Relaxed structures: HfNbCSi

In HfNbCSi, every Hf atom was replaced by Al, Ti or Zr. Each began in the structure of HfNbCSi, and the atoms and the lattice relaxed within its symmetry.

HfNbCSi (R3m), unstable to distortion according to a learned potential, relaxed in r2SCAN (VASP):
{"group": "R3m", "cell": {"a": 3.237, "c": 19.553}, "sites": [["C", "3a", 0, 0, 0.7517], ["Hf", "3a", 0, 0, 0.0214], ["Nb", "3a", 0, 0, 0.4801], ["Si", "3a", 0, 0, 0.2468]]}

AlNbCSi (R3m), relaxed in r2SCAN (VASP):
{"group": "R3m", "cell": {"a": 3.042, "c": 19.827}, "sites": [["Al", "3a", 0, 0, 0.0263], ["C", "3a", 0, 0, 0.7437], ["Nb", "3a", 0, 0, 0.4794], ["Si", "3a", 0, 0, 0.2505]]}

TiNbCSi (R3m), unstable to distortion according to a learned potential, relaxed in r2SCAN (VASP):
{"group": "R3m", "cell": {"a": 3.077, "c": 19.912}, "sites": [["C", "3a", 0, 0, 0.7467], ["Nb", "3a", 0, 0, 0.4779], ["Si", "3a", 0, 0, 0.2514], ["Ti", "3a", 0, 0, 0.0239]]}

ZrNbCSi (R3m), unstable to distortion according to a learned potential, relaxed in r2SCAN (VASP) (doubtful):
{"group": "R3m", "cell": {"a": 3.28, "c": 19.457}, "sites": [["C", "3a", 0, 0, 0.7536], ["Nb", "3a", 0, 0, 0.4807], ["Si", "3a", 0, 0, 0.2455], ["Zr", "3a", 0, 0, 0.0203]]}

TiNbCSi (R3m), held on the lattice of HfNbCSi, relaxed in r2SCAN (VASP):
{"group": "R3m", "cell": {"a": 3.237, "c": 19.554}, "sites": [["C", "3a", 0, 0, 0.7481], ["Nb", "3a", 0, 0, 0.4769], ["Si", "3a", 0, 0, 0.25], ["Ti", "3a", 0, 0, 0.025]]}

TiNbCSi (R3m), held on the lattice of HfNbCSi, relaxed in PBEsol (VASP):
{"group": "R3m", "cell": {"a": 3.176, "c": 19.925}, "sites": [["C", "3a", 0, 0, 0.7477], ["Nb", "3a", 0, 0, 0.4764], ["Si", "3a", 0, 0, 0.2503], ["Ti", "3a", 0, 0, 0.0256]]}
